Relaxed structures: YScAl4N6

In YScAl4N6, a fraction x of the Sc atoms was replaced by In. Every composition used one cell of 24 atoms with 2 of these sites, and the atoms and the lattice relaxed.

YScAl4N6 (Cm), relaxed in r2SCAN (VASP):
{"group": "Cm", "cell": {"a": 5.697, "b": 9.967, "c": 5.063, "beta": 90.11}, "sites": [["Al", "4b", 0.1622, 0.1756, 0.0086], ["Al", "4b", 0.3339, 0.3284, 0.5121], ["N", "2a", 0.2149, 0.5, 0.5987], ["N", "2a", 0.309, 0, 0.0632], ["N", "4b", 0.1387, 0.1939, 0.6399], ["N", "4b", 0.3503, 0.3175, 0.1391], ["Sc", "2a", 0.1882, 0.5, 0.0255], ["Y", "2a", 0.3178, 0, 0.5373]]}

Y2ScInAl8N12 (Cm), relaxed in PBEsol (VASP):
{"group": "Cm", "cell": {"a": 11.653, "b": 9.958, "c": 5.704, "beta": 119.28}, "sites": [["Al", "4b", 0.004, 0.1747, 0.8436], ["Al", "4b", 0.0044, 0.325, 0.3424], ["Al", "4b", 0.2529, 0.3265, 0.9172], ["Al", "4b", 0.2595, 0.1692, 0.4248], ["In", "2a", 0.0045, 0, 0.321], ["N", "2a", 0.034, 0, 0.7337], ["N", "2a", 0.035, 0.5, 0.2262], ["N", "2a", 0.2848, 0.5, 0.0718], ["N", "2a", 0.311, 0, 0.5953], ["N", "4b", 0.0676, 0.3158, 0.7177], ["N", "4b", 0.0719, 0.1821, 0.2221], ["N", "4b", 0.3195, 0.3071, 0.6804], ["N", "4b", 0.3199, 0.1921, 0.1771], ["Sc", "2a", 0.0188, 0.5, 0.8319], ["Y", "2a", 0.2682, 0.5, 0.4518], ["Y", "2a", 0.2683, 0, 0.9418]]}
